Relaxed structures from a DFT study of Br on N's site in Si3N4 (P63/m)

They can include metastable forms and reference structures, such as a clean host or a free molecule. Learned potentials proposed many of the starting structures, and made any amorphous part.

A periodic cell (BrN47Si36, charge +1, net moment 1 μB), relaxed in DD-RSH-CAM:
84
Lattice="3.8028 -6.5866 5.8122 -7.6055 0 5.8122 -3.8028 -6.5866 -5.8122" pbc="T T T"
N -2.805 -8.759 -2.166
N -6.289 -6.402 -2.154
N -2.389 -4.55 -2.219
N -1.516 -6.719 -0.756
Si -1.596 -4.983 -0.752
N -4.799 -4.429 -0.755
N -0.999 -11.225 -0.745
Si -3.664 -9.254 -0.748
N -5.228 -8.552 -0.736
N -8.992 -6.804 -0.735
Si -6.207 -5.441 -0.724
N -1.381 -1.937 -0.739
Si -0.219 -11.815 0.723
Br -0.039 -8.927 0.732
N -7.619 -8.774 0.738
N -2.936 -8.69 0.721
Si -6.038 -8.099 0.73
Si -8.99 -7.733 0.73
Si -1.75 -7.498 0.723
N -6.187 -6.376 0.732
N -2.423 -4.575 0.717
Si -4.021 -3.898 0.704
N -3.81 -2.186 0.703
Si -2.224 -1.514 0.718
Si -2.507 -12.046 2.216
Si -5.421 -11.65 2.182
N -0.994 -11.225 2.192
N -3.834 -10.963 2.178
Si -3.653 -9.257 2.193
N -5.222 -8.548 2.199
N -8.992 -6.804 2.202
N -1.523 -6.719 2.201
Si -6.202 -5.429 2.175
Si 1.374 -5.372 2.196
Si -9.136 -5.079 2.184
Si -1.606 -4.985 2.194
N -7.572 -4.381 2.179
N -4.809 -4.408 2.166
N -0.009 -4.353 2.177
Si -7.335 -2.68 2.194
Si 0.198 -2.637 2.175
N -1.389 -1.945 2.175
Si -0.209 -10.534 3.576
N -2.76 -8.788 3.6
N -0.015 -8.796 3.599
Si -6.034 -8.083 3.644
Si 1.573 -8.101 3.62
Si -9.004 -7.748 3.641
Si -1.386 -7.734 3.622
N -6.214 -6.358 3.642
N 1.284 -6.395 3.589
N -2.436 -4.566 3.643
Si -4.022 -3.889 3.624
N -6.561 -2.176 3.645
N -3.818 -2.193 3.599
Si -2.246 -1.52 3.626
Si -5.174 -1.147 3.627
N -6.204 -11.191 3.654
Si -7.804 -10.532 3.69
N -7.619 -8.79 3.689
Si 1.288 -5.459 5.047
Si -5.333 -11.673 5.076
N -3.77 -10.969 5.087
Si -3.535 -9.272 5.068
N -5.078 -8.471 5.061
N -1.429 -6.784 5.072
Si -6.219 -5.362 5.061
Si -1.629 -5.057 5.088
N -7.607 -4.351 5.083
N -4.817 -4.374 5.08
N -0.038 -4.377 5.083
Si -7.394 -2.634 5.087
N -6.163 -11.293 6.535
N -2.764 -8.761 6.534
Si -5.661 -7.886 6.536
Si -1.374 -7.724 6.531
N 1.33 -6.375 6.535
N -6.126 -6.275 6.531
N -2.452 -4.617 6.545
N -6.589 -2.162 6.543
Si -4.026 -3.895 6.555
N -5.077 -8.468 8.012
N -1.418 -6.783 7.986
N -4.812 -4.393 8.029

A periodic cell (BrN47Si36), relaxed in DD-RSH-CAM:
84
Lattice="3.8028 -6.5866 5.8122 -7.6055 0 5.8122 -3.8028 -6.5866 -5.8122" pbc="T T T"
N -2.812 -8.742 -2.172
N -6.297 -6.399 -2.159
N -2.384 -4.548 -2.221
Si -3.665 -9.246 -0.751
N -1.502 -6.721 -0.755
Si -1.597 -4.984 -0.758
N -4.791 -4.434 -0.756
N -0.998 -11.236 -0.741
N -5.234 -8.546 -0.738
N -8.978 -6.79 -0.733
Si -6.203 -5.436 -0.732
N -1.389 -1.942 -0.737
Si -0.138 -12.091 0.727
Br -0.045 -8.969 0.73
N -7.628 -8.765 0.737
N -2.942 -8.675 0.718
Si -6.046 -8.093 0.727
Si -9.009 -7.718 0.73
Si -1.718 -7.517 0.72
N -6.184 -6.369 0.73
N -2.422 -4.581 0.715
Si -4.016 -3.896 0.698
N -3.807 -2.187 0.704
Si -2.223 -1.487 0.719
Si -2.494 -12.03 2.202
Si -5.419 -11.64 2.187
N -0.993 -11.229 2.187
N -3.835 -10.951 2.181
Si -3.653 -9.25 2.191
N -5.225 -8.541 2.195
N -8.971 -6.792 2.202
N -1.511 -6.72 2.195
Si -6.2 -5.424 2.175
Si 1.372 -5.376 2.202
Si -9.129 -5.057 2.17
Si -1.604 -4.986 2.191
N -7.557 -4.368 2.19
N -4.801 -4.41 2.165
N -0.01 -4.351 2.18
Si -7.334 -2.666 2.195
Si 0.194 -2.633 2.171
N -1.4 -1.953 2.174
Si -0.217 -10.549 3.551
N -2.767 -8.77 3.599
N -0.019 -8.798 3.6
Si -6.041 -8.088 3.643
Si 1.566 -8.1 3.625
Si -9 -7.743 3.636
Si -1.383 -7.731 3.621
N -6.212 -6.359 3.642
N 1.269 -6.397 3.593
N -2.437 -4.568 3.641
Si -4.022 -3.888 3.625
N -3.824 -2.19 3.601
Si -2.252 -1.512 3.622
Si -5.176 -1.134 3.633
N -6.197 -11.179 3.659
Si -7.815 -10.551 3.715
N -7.624 -8.793 3.686
N -6.564 -2.165 3.652
Si -5.326 -11.649 5.09
N -3.755 -10.955 5.079
Si -3.533 -9.259 5.07
N -5.082 -8.466 5.061
N -1.442 -6.78 5.07
Si -6.222 -5.364 5.064
Si 1.3 -5.445 5.059
Si -1.625 -5.052 5.09
N -7.608 -4.351 5.081
N -4.814 -4.38 5.081
N -0.04 -4.364 5.076
Si -7.398 -2.631 5.092
N -6.127 -11.238 6.536
N -2.76 -8.75 6.536
Si -5.697 -7.907 6.538
Si -1.362 -7.714 6.534
N 1.217 -6.377 6.535
N -6.142 -6.285 6.532
N -2.451 -4.608 6.546
N -6.564 -2.209 6.544
Si -4.029 -3.888 6.561
N -5.08 -8.46 8.015
N -1.436 -6.777 7.991
N -4.81 -4.403 8.029

A periodic cell (BrN47Si36, charge +1, net moment 1 μB), relaxed in DD-RSH-CAM:
84
Lattice="3.8028 -6.5866 5.8122 -7.6055 0 5.8122 -3.8028 -6.5866 -5.8122" pbc="T T T"
N -2.795 -8.789 -2.169
N -6.236 -6.413 -2.17
N -2.418 -4.582 -2.212
N -1.029 -11.126 -0.757
Si -3.655 -9.291 -0.751
N -1.533 -6.749 -0.751
N -1.37 -1.942 -0.755
N -5.212 -8.571 -0.732
N -8.994 -6.838 -0.736
Si -6.214 -5.468 -0.724
Si -1.611 -5.012 -0.744
N -4.819 -4.432 -0.741
Si -0.238 -10.94 0.722
N -7.606 -8.798 0.738
N -2.911 -8.754 0.719
Br 0.146 -8.743 0.732
Si -6.022 -8.125 0.743
Si -8.981 -7.766 0.73
Si -1.748 -7.546 0.724
N -6.183 -6.401 0.733
N -2.439 -4.6 0.722
Si -4.032 -3.914 0.719
N -3.807 -2.207 0.703
Si -2.219 -1.534 0.704
Si -2.486 -12.072 2.193
Si -5.421 -11.683 2.175
N -1.026 -11.132 2.2
N -3.832 -11.005 2.177
Si -3.64 -9.297 2.196
N -5.198 -8.558 2.217
N -9.001 -6.835 2.199
N -1.536 -6.75 2.2
Si -6.214 -5.456 2.181
Si 1.361 -5.373 2.183
Si -9.171 -5.122 2.193
Si -1.617 -5.013 2.194
N -7.603 -4.425 2.178
N -4.825 -4.423 2.173
N -0.026 -4.367 2.179
Si -7.328 -2.735 2.216
Si 0.197 -2.657 2.176
N -1.383 -1.961 2.166
N -6.223 -11.222 3.646
Si -7.801 -10.51 3.641
Si -0.215 -10.506 3.621
N -2.709 -8.864 3.59
N 0.02 -8.788 3.599
Si 1.622 -8.087 3.576
Si -8.996 -7.771 3.644
Si -1.376 -7.76 3.621
N 1.332 -6.381 3.593
N -2.441 -4.594 3.645
Si -4.025 -3.907 3.626
N -3.797 -2.21 3.599
Si -2.226 -1.538 3.624
Si -5.166 -1.185 3.627
N -7.592 -8.79 3.689
Si -5.99 -8.079 3.69
N -6.22 -6.364 3.654
N -6.522 -2.245 3.659
Si -3.522 -9.328 5.047
Si -5.365 -11.719 5.065
N -3.796 -11.018 5.083
N -4.99 -8.426 5.067
N -1.435 -6.815 5.074
Si 1.311 -5.477 5.059
Si -6.238 -5.368 5.075
Si -1.627 -5.086 5.087
N -7.629 -4.367 5.086
N -4.823 -4.385 5.076
N -0.034 -4.412 5.083
Si -7.395 -2.655 5.088
N -6.217 -11.37 6.533
N -2.75 -8.834 6.536
Si -1.379 -7.756 6.531
Si -4.869 -7.455 6.535
N 1.371 -6.398 6.529
N -6.152 -6.277 6.534
N -2.439 -4.625 6.543
Si -4.02 -3.919 6.541
N -6.596 -2.17 6.545
N -4.993 -8.422 8.004
N -1.424 -6.817 7.987
N -4.823 -4.385 8.013

A periodic cell (BrN47Si36, charge +1, atomic moments summing to 0.5 μB), relaxed in r2SCAN:
84
Lattice="3.8028 -6.5866 5.8122 -7.6055 0 5.8122 -3.8028 -6.5866 -5.8122" pbc="T T T"
N -2.788 -8.79 -2.17
N -6.235 -6.418 -2.17
N -2.42 -4.575 -2.212
N -1.036 -11.121 -0.758
Si -3.647 -9.294 -0.751
N -1.531 -6.745 -0.752
N -1.366 -1.941 -0.757
N -5.207 -8.576 -0.732
N -8.994 -6.833 -0.736
Si -6.215 -5.474 -0.724
Si -1.614 -5.008 -0.743
N -4.822 -4.436 -0.739
Si -0.244 -10.927 0.722
N -7.606 -8.797 0.738
N -2.896 -8.765 0.719
Br 0.159 -8.737 0.733
Si -6.018 -8.131 0.743
Si -8.979 -7.761 0.73
Si -1.737 -7.549 0.725
N -6.185 -6.407 0.733
N -2.441 -4.595 0.723
Si -4.035 -3.917 0.72
N -3.806 -2.208 0.702
Si -2.216 -1.537 0.703
Si -2.487 -12.076 2.193
Si -5.424 -11.679 2.176
N -1.031 -11.129 2.203
N -3.832 -11.007 2.177
Si -3.633 -9.3 2.196
N -5.192 -8.562 2.217
N -9.001 -6.828 2.198
N -1.537 -6.747 2.203
Si -6.218 -5.462 2.181
Si 1.354 -5.379 2.183
Si -9.175 -5.115 2.193
Si -1.62 -5.01 2.195
N -7.604 -4.426 2.176
N -4.829 -4.428 2.174
N -0.028 -4.368 2.178
Si -7.326 -2.737 2.215
Si 0.202 -2.657 2.175
N -1.379 -1.963 2.165
N -6.228 -11.216 3.646
Si -7.808 -10.508 3.64
Si -0.219 -10.505 3.624
N -2.703 -8.868 3.59
N 0.02 -8.787 3.602
Si 1.624 -8.09 3.574
Si -8.993 -7.766 3.643
Si -1.376 -7.758 3.622
N 1.327 -6.385 3.593
N -2.445 -4.591 3.647
Si -4.031 -3.909 3.627
N -3.798 -2.211 3.597
Si -2.223 -1.544 3.624
Si -5.165 -1.182 3.626
N -7.592 -8.789 3.687
Si -5.987 -8.083 3.69
N -6.226 -6.369 3.653
N -6.519 -2.246 3.658
Si -3.519 -9.331 5.047
Si -5.369 -11.713 5.065
N -3.797 -11.02 5.083
N -4.987 -8.425 5.069
N -1.441 -6.812 5.075
Si 1.308 -5.481 5.059
Si -6.245 -5.376 5.076
Si -1.631 -5.084 5.089
N -7.63 -4.367 5.088
N -4.829 -4.389 5.078
N -0.035 -4.414 5.084
Si -7.391 -2.655 5.088
N -6.22 -11.359 6.533
N -2.744 -8.837 6.535
Si -1.376 -7.754 6.531
Si -4.842 -7.439 6.534
N 1.368 -6.402 6.528
N -6.161 -6.288 6.535
N -2.444 -4.622 6.545
Si -4.026 -3.918 6.542
N -6.591 -2.169 6.544
N -4.992 -8.42 8
N -1.429 -6.814 7.987
N -4.83 -4.388 8.012
